Relaxed structures: MnAl

In MnAl, one Mn atom in 16 was replaced by Mg, Zn or Ag. All runs used one cell of 32 atoms, in which the atoms and the lattice relaxed.

MnAl (P4/mmm), spin-polarized, relaxed in r2SCAN+rVV10:
{"group": "P4/mmm", "cell": {"a": 2.717, "c": 3.605}, "sites": [["Al", "1d", 0.5, 0.5, 0.5], ["Mn", "1a", 0, 0, 0]]}

MnAl (P4/mmm), spin-polarized, relaxed in HSE06 (doubtful):
{"group": "P4/mmm", "cell": {"a": 2.823, "c": 3.795}, "sites": [["Al", "1d", 0.5, 0.5, 0.5], ["Mn", "1a", 0, 0, 0]]}

Mg substituting for Mn in MnAl (P4/mmm), 1 in 16, spin-polarized, relaxed in r2SCAN:
{"group": "I4/mmm", "cell": {"a": 7.704, "c": 14.825}, "sites": [["Al", "16n", 0, 0.2491, 0.3741], ["Al", "16n", 0, 0.2566, 0.1294], ["Mg", "2a", 0, 0, 0], ["Mn", "2b", 0, 0, 0.5], ["Mn", "4c", 0, 0.5, 0], ["Mn", "4d", 0, 0.5, 0.25], ["Mn", "4e", 0, 0, 0.2506], ["Mn", "8f", 0.25, 0.25, 0.25], ["Mn", "8h", 0.2484, 0.2484, 0.5]]}

Mg substituting for Mn in MnAl (P4/mmm), 1 in 16, spin-polarized, relaxed in PBEsol:
{"group": "I4/mmm", "cell": {"a": 7.746, "c": 13.858}, "sites": [["Al", "16n", 0, 0.2492, 0.3745], ["Al", "16n", 0, 0.2582, 0.1298], ["Mg", "2a", 0, 0, 0], ["Mn", "2b", 0, 0, 0.5], ["Mn", "4c", 0, 0.5, 0], ["Mn", "4d", 0, 0.5, 0.25], ["Mn", "4e", 0, 0, 0.2497], ["Mn", "8f", 0.25, 0.25, 0.25], ["Mn", "8h", 0.2488, 0.2488, 0.5]]}

Mg substituting for Mn in MnAl (P4/mmm), 1 in 16, spin-polarized, relaxed in r2SCAN+rVV10:
{"group": "I4/mmm", "cell": {"a": 7.685, "c": 14.783}, "sites": [["Al", "16n", 0, 0.2491, 0.3742], ["Al", "16n", 0, 0.2565, 0.1294], ["Mg", "2a", 0, 0, 0], ["Mn", "2b", 0, 0, 0.5], ["Mn", "4c", 0, 0.5, 0], ["Mn", "4d", 0, 0.5, 0.25], ["Mn", "4e", 0, 0, 0.2506], ["Mn", "8f", 0.25, 0.25, 0.25], ["Mn", "8h", 0.2484, 0.2484, 0.5]]}

Mg substituting for Mn in MnAl (P4/mmm), 1 in 16, spin-polarized, relaxed in HSE06 (doubtful):
{"group": "I4/mmm", "cell": {"a": 7.996, "c": 15.586}, "sites": [["Al", "16n", 0, 0.2492, 0.3728], ["Al", "16n", 0, 0.2539, 0.1288], ["Mg", "2a", 0, 0, 0], ["Mn", "2b", 0, 0, 0.5], ["Mn", "4c", 0, 0.5, 0], ["Mn", "4d", 0, 0.5, 0.25], ["Mn", "4e", 0, 0, 0.2492], ["Mn", "8f", 0.25, 0.25, 0.25], ["Mn", "8h", 0.2497, 0.2497, 0]]}

Zn substituting for Mn in MnAl (P4/mmm), 1 in 16, spin-polarized, relaxed in r2SCAN:
{"group": "I4/mmm", "cell": {"a": 7.667, "c": 14.739}, "sites": [["Al", "16n", 0, 0.2508, 0.3753], ["Al", "16n", 0, 0.2522, 0.1284], ["Mn", "2b", 0, 0, 0.5], ["Mn", "4c", 0, 0.5, 0], ["Mn", "4d", 0, 0.5, 0.25], ["Mn", "4e", 0, 0, 0.2545], ["Mn", "8f", 0.25, 0.25, 0.25], ["Mn", "8h", 0.2466, 0.2466, 0], ["Zn", "2a", 0, 0, 0]]}

Zn substituting for Mn in MnAl (P4/mmm), 1 in 16, spin-polarized, relaxed in PBEsol:
{"group": "I4/mmm", "cell": {"a": 7.696, "c": 13.857}, "sites": [["Al", "16n", 0, 0.2507, 0.376], ["Al", "16n", 0, 0.2534, 0.1289], ["Mn", "2b", 0, 0, 0.5], ["Mn", "4c", 0, 0.5, 0], ["Mn", "4d", 0, 0.5, 0.25], ["Mn", "4e", 0, 0, 0.2538], ["Mn", "8f", 0.25, 0.25, 0.25], ["Mn", "8h", 0.246, 0.246, 0], ["Zn", "2a", 0, 0, 0]]}

Zn substituting for Mn in MnAl (P4/mmm), 1 in 16, spin-polarized, relaxed in r2SCAN+rVV10:
{"group": "I4/mmm", "cell": {"a": 7.652, "c": 14.686}, "sites": [["Al", "16n", 0, 0.2508, 0.3754], ["Al", "16n", 0, 0.2521, 0.1284], ["Mn", "2b", 0, 0, 0.5], ["Mn", "4c", 0, 0.5, 0], ["Mn", "4d", 0, 0.5, 0.25], ["Mn", "4e", 0, 0, 0.2545], ["Mn", "8f", 0.25, 0.25, 0.25], ["Mn", "8h", 0.2466, 0.2466, 0], ["Zn", "2a", 0, 0, 0]]}

Zn substituting for Mn in MnAl (P4/mmm), 1 in 16, spin-polarized, relaxed in HSE06 (doubtful):
{"group": "I4/mmm", "cell": {"a": 7.957, "c": 15.393}, "sites": [["Al", "16n", 0, 0.251, 0.1266], ["Al", "16n", 0, 0.2513, 0.3754], ["Mn", "2b", 0, 0, 0.5], ["Mn", "4c", 0, 0.5, 0], ["Mn", "4d", 0, 0.5, 0.25], ["Mn", "4e", 0, 0, 0.2519], ["Mn", "8f", 0.25, 0.25, 0.25], ["Mn", "8h", 0.2456, 0.2456, 0], ["Zn", "2a", 0, 0, 0]]}

Ag substituting for Mn in MnAl (P4/mmm), 1 in 16, spin-polarized, relaxed in r2SCAN:
{"group": "I4/mmm", "cell": {"a": 7.705, "c": 14.722}, "sites": [["Ag", "2a", 0, 0, 0], ["Al", "16n", 0, 0.2497, 0.3742], ["Al", "16n", 0, 0.2547, 0.1281], ["Mn", "2b", 0, 0, 0.5], ["Mn", "4c", 0, 0.5, 0], ["Mn", "4d", 0, 0.5, 0.25], ["Mn", "4e", 0, 0, 0.2517], ["Mn", "8f", 0.25, 0.25, 0.25], ["Mn", "8h", 0.2466, 0.2466, 0.5]]}

Ag substituting for Mn in MnAl (P4/mmm), 1 in 16, spin-polarized, relaxed in PBEsol:
{"group": "I4/mmm", "cell": {"a": 7.753, "c": 13.738}, "sites": [["Ag", "2a", 0, 0, 0], ["Al", "16n", 0, 0.2498, 0.3746], ["Al", "16n", 0, 0.2561, 0.128], ["Mn", "2b", 0, 0, 0.5], ["Mn", "4c", 0, 0.5, 0], ["Mn", "4d", 0, 0.5, 0.25], ["Mn", "4e", 0, 0, 0.2504], ["Mn", "8f", 0.25, 0.25, 0.25], ["Mn", "8h", 0.2468, 0.2468, 0.5]]}

Ag substituting for Mn in MnAl (P4/mmm), 1 in 16, spin-polarized, relaxed in r2SCAN+rVV10:
{"group": "I4/mmm", "cell": {"a": 7.692, "c": 14.65}, "sites": [["Ag", "2a", 0, 0, 0], ["Al", "16n", 0, 0.2497, 0.3742], ["Al", "16n", 0, 0.2547, 0.128], ["Mn", "2b", 0, 0, 0.5], ["Mn", "4c", 0, 0.5, 0], ["Mn", "4d", 0, 0.5, 0.25], ["Mn", "4e", 0, 0, 0.2516], ["Mn", "8f", 0.25, 0.25, 0.25], ["Mn", "8h", 0.2467, 0.2467, 0.5]]}

Ag substituting for Mn in MnAl (P4/mmm), 1 in 16, spin-polarized, relaxed in HSE06 (doubtful):
{"group": "I4/mmm", "cell": {"a": 8.004, "c": 15.28}, "sites": [["Ag", "2a", 0, 0, 0], ["Al", "16n", 0, 0.2499, 0.3741], ["Al", "16n", 0, 0.2531, 0.1264], ["Mn", "2b", 0, 0, 0.5], ["Mn", "4c", 0, 0.5, 0], ["Mn", "4d", 0, 0.5, 0.25], ["Mn", "4e", 0, 0, 0.2481], ["Mn", "8f", 0.25, 0.25, 0.25], ["Mn", "8h", 0.2481, 0.2481, 0.5]]}
